Relaxed structures: TaNb2N3

Films of TaNb2N3 with (10-10) faces were cut to different thicknesses. Each has the bulk's composition, and bare surfaces. Indices refer to the conventional cell of the ordered crystal (P-62m). On the hexagonal axes of the simpler crystal in which Nb and Ta aren't told apart, (10-10) is of the type {11-20}. The in-plane lattice was held at the bulk's, and all atoms relaxed.

TaNb2N3 (P-62m), relaxed in PBE (Quantum ESPRESSO):
{"group": "P-62m", "cell": {"a": 5.158, "c": 5.585}, "sites": [["N", "6i", 0, 0.6633, 0.251], ["Nb", "1b", 0, 0, 0.5], ["Nb", "3f", 0, 0.3318, 0], ["Ta", "2d", "1/3", "2/3", 0.5]]}

The (10-10) surface of TaNb2N3 (P-62m), 4.5 Å film, relaxed in PBE (Quantum ESPRESSO):
12
Lattice="5.1576 0 0 0 5.5849 0 0 0 16.0059" pbc="T T F"
N 1.699 1.394 6.521
N 1.699 4.191 6.521
Ta 0.295 2.792 6.645
Nb 3.152 0 6.663
Nb 0.713 0 8.003
N 4.321 1.411 8.003
Nb 2.743 2.792 8.003
N 4.321 4.173 8.003
Nb 3.152 0 9.343
Ta 0.295 2.792 9.361
N 1.699 1.394 9.485
N 1.699 4.191 9.485

The (10-10) surface of TaNb2N3 (P-62m), 8.9 Å film, relaxed in PBE (Quantum ESPRESSO):
24
Lattice="5.1576 0 0 0 5.5849 0 0 0 20.4736" pbc="T T F"
N 1.697 1.392 6.515
N 1.697 4.193 6.515
Nb 3.184 0 6.62
Ta 0.263 2.792 6.626
Nb 0.779 0 7.959
N 4.312 1.403 7.988
Nb 2.67 2.792 7.955
N 4.312 4.182 7.988
Nb 3.398 0 9.485
N 1.717 1.407 9.521
Ta 0.043 2.792 9.494
N 1.717 4.178 9.521
Nb 0.82 0 10.988
N 4.296 1.407 10.953
Ta 2.622 2.792 10.979
N 4.296 4.178 10.953
Nb 3.358 0 12.514
N 1.733 1.403 12.486
Nb 0.091 2.792 12.519
N 1.733 4.182 12.486
Ta 2.842 2.792 13.848
Nb 0.605 0 13.854
N 4.276 1.392 13.959
N 4.276 4.193 13.959

The (10-10) surface of TaNb2N3 (P-62m), 13.4 Å film, relaxed in PBE (Quantum ESPRESSO):
36
Lattice="5.1576 0 0 0 5.5849 0 0 0 24.9413" pbc="T T F"
N 1.692 1.394 6.512
N 1.692 4.191 6.512
Nb 3.182 0 6.618
Ta 0.254 2.792 6.62
Nb 0.785 0 7.96
N 4.31 1.403 7.993
Nb 2.659 2.792 7.957
N 4.31 4.182 7.993
Nb 3.414 0 9.483
N 1.716 1.407 9.517
Ta 0.03 2.792 9.489
N 1.716 4.177 9.517
Nb 0.847 0 10.991
N 4.296 1.403 10.963
Ta 2.596 2.792 10.981
N 4.296 4.182 10.963
Nb 3.438 0 12.471
N 1.741 1.402 12.471
Nb 0.016 2.792 12.471
N 1.741 4.183 12.471
Nb 0.847 0 13.951
N 4.296 1.403 13.978
Ta 2.596 2.792 13.96
N 4.296 4.182 13.978
N 1.716 1.407 15.424
N 1.716 4.177 15.424
Nb 3.414 0 15.458
Ta 0.03 2.792 15.453
N 4.31 1.403 16.949
N 4.31 4.182 16.949
Nb 0.785 0 16.981
Nb 2.659 2.792 16.984
Nb 3.182 0 18.323
Ta 0.254 2.792 18.321
N 1.692 1.394 18.429
N 1.692 4.191 18.429
